Relaxed structures: LaCuO3

Films of LaCuO3 with (11-20) faces were cut to different thicknesses. Each has the bulk's composition, and bare surfaces. The in-plane lattice was held at the bulk's, and all atoms relaxed.

The (11-20) surface of LaCuO3 (R-3c), 5.5 Å film, relaxed in PBEsol (Quantum ESPRESSO):
20
Lattice="5.3777 0.0053 0 -0.2084 7.6731 0 0 0 18.1826" pbc="T T F"
O 0.972 0.077 6.732
O 4.302 3.765 6.732
O 2.533 5.757 7.213
Cu 2.715 3.881 7.642
La -0.156 5.755 7.604
Cu 2.35 7.634 7.642
La -0.052 1.918 7.784
O 2.637 1.921 7.941
O 1.174 4.001 8.622
O 3.891 7.514 8.622
O 3.863 4.004 9.56
O 1.202 7.511 9.56
O -0.052 1.918 10.241
La 2.637 1.921 10.399
Cu 0.026 3.879 10.541
Cu 5.039 7.636 10.541
La 2.533 5.757 10.579
O -0.156 5.755 10.969
O 3.66 0.08 11.451
O 1.613 3.762 11.451

The (11-20) surface of LaCuO3 (R-3c), 8.2 Å film, relaxed in PBEsol (Quantum ESPRESSO):
30
Lattice="5.3777 0.0053 0 -0.2084 7.6731 0 0 0 20.9231" pbc="T T F"
O 0.99 0.077 6.677
O 4.284 3.765 6.677
O 2.533 5.757 7.155
La -0.156 5.755 7.544
Cu 2.706 3.885 7.617
Cu 2.359 7.63 7.617
La -0.052 1.918 7.715
O 2.637 1.921 7.905
O 1.146 4.018 8.616
O 3.919 7.497 8.616
O 3.763 3.99 9.433
O 1.302 7.525 9.433
O -0.052 1.918 10.142
La 2.637 1.921 10.396
Cu 0 0 10.462
Cu -0.104 3.837 10.462
La 2.533 5.757 10.527
O -0.156 5.755 10.781
O 3.867 0.154 11.49
O 1.407 3.688 11.49
O 1.25 0.181 12.307
O 4.023 3.661 12.307
O 2.533 5.757 13.018
La -0.156 5.755 13.208
Cu 2.81 0.048 13.306
Cu 2.464 3.794 13.306
La -0.052 1.918 13.379
O 2.637 1.921 13.768
O 0.886 3.913 14.246
O 4.18 7.602 14.246

The (11-20) surface of LaCuO3 (R-3c), 11.0 Å film, relaxed in PBEsol (Quantum ESPRESSO) (doubtful: the cells may differ in a second way, such as a distortion that only some of them made, so their differences needn't come from the stated change):
40
Lattice="5.3777 0.0053 0 -0.2084 7.6731 0 0 0 23.6636" pbc="T T F"
O 0.983 0.008 6.751
O 4.291 3.834 6.751
Cu 2.704 3.845 7.694
Cu 2.362 7.67 7.694
La -0.052 1.918 7.758
La -0.156 5.755 7.786
O 2.533 5.757 7.778
O 2.637 1.921 7.86
O 1.126 3.868 8.752
O 3.939 7.647 8.752
O 3.792 3.898 9.418
O 1.273 7.617 9.418
O -0.052 1.918 10.296
La 2.637 1.921 10.4
La 2.533 5.757 10.429
Cu 5.347 0.011 10.487
Cu -0.074 3.831 10.487
O -0.156 5.755 10.56
O 3.781 0.083 11.539
O 1.493 3.759 11.539
O 1.092 0.08 12.125
O 4.182 3.761 12.125
O 2.533 5.757 13.103
Cu 2.658 0.008 13.177
Cu 2.615 3.833 13.177
La -0.156 5.755 13.235
La -0.052 1.918 13.264
O 2.637 1.921 13.368
O 1.104 3.896 14.245
O 3.961 7.619 14.245
O 3.815 3.87 14.912
O 1.25 7.645 14.912
O -0.052 1.918 15.804
La 2.637 1.921 15.905
O -0.156 5.755 15.886
La 2.533 5.757 15.878
Cu 0.015 3.842 15.969
Cu 5.05 7.673 15.969
O 3.672 0.011 16.913
O 1.602 3.831 16.913
